Trigonal MgCd3STe3 from first principles

The starting structure is that of CdTe (P6_3mc), with 1/4 of the Te replaced by S and 1/4 of the Cd replaced by Mg in one ordered arrangement.

Method
HSE06: hybrid DFT (our DFT code), gave the structure
r2SCAN: meta-GGA DFT (our DFT code), relaxed for itself
PBE0+SOC: hybrid DFT (our DFT code), at the HSE06 geometry
MACE-MPA-0: machine-learned potential, relaxed for itself

Computing times, on virtual CPUs of a shared AMD EPYC server
Method | k-points | One run
HSE06 (our DFT code) | 7×7×2 | 83 s on 4 CPUs
HSE06 (VASP) | 4×4×1 | not given
r2SCAN (our DFT code) | 7×7×2 | 68 s on 1 CPU
GLLB-SC (GPAW) | 7×7×2 | not given
TASK (GPAW) | 7×7×2 | not given
PBE0+SOC (our DFT code) | 4×4×1 | 2.9 min on 4 CPUs
MACE-MPA-0 | n/a | under 1 s on 1 CPU
One run is the wall time to compute the 8-atom cell from scratch, at fixed geometry with those k-points, plus any analysis of its bands, orbitals and charges, which differs between methods. Semilocal runs correct the energies, forces and stresses of HSE06 (VASP) for a coarse k-mesh, and a single run's time leaves them out.

The formation energy's elemental references include the S8 molecule. PBE0 is a global hybrid on PBE. PBE0 typically makes a semiconductor's gap 0.5 eV too wide.

Structure
Trigonal, P3m1 (No. 156), with a = 4.492 Å, c = 14.703 Å
Mg 1b (1/3, 2/3, 0.2295)
S 1a (0, 0, 0.1949)
Cd 1a (0, 0, 0.0219), 1a (0, 0, 0.4919), 1b (1/3, 2/3, 0.7563)
Te 1b (1/3, 2/3, 0.4205), 1a (0, 0, 0.6853), 1b (1/3, 2/3, 0.9497)

Mg has 3 S at 2.64 and 1 Te at 2.81 Å.

Properties
Property | Method and value
Band gap (eV) | HSE06 gives 1.63, r2SCAN gives 1.32, PBE0+SOC gives 1.98
Formation energy (eV/atom) | HSE06 gives −0.761, r2SCAN gives −0.760, MACE-MPA-0 gives −0.640
Volume per atom (Å³) | HSE06 gives 32.11, r2SCAN gives 32.06, MACE-MPA-0 gives 33.38
Bulk modulus (GPa) | MACE-MPA-0 gives 36
Harmonic-mean electron mass (m_e) | r2SCAN gives 0.139
Harmonic-mean hole mass (m_e) | r2SCAN gives 0.31

In HSE06 the gap is direct; the valence edge is mainly Te p; the conduction edge is mainly Te s and Cd s. LDA in the program ABINIT disagrees on the band gap, giving 0.59 eV. Local-orbital LDA in the program CP2K disagrees on the band gap, giving 0.69 eV.

Stability
At 0 K, PBEsol in our DFT code finds a vibration that is very soft or unstable.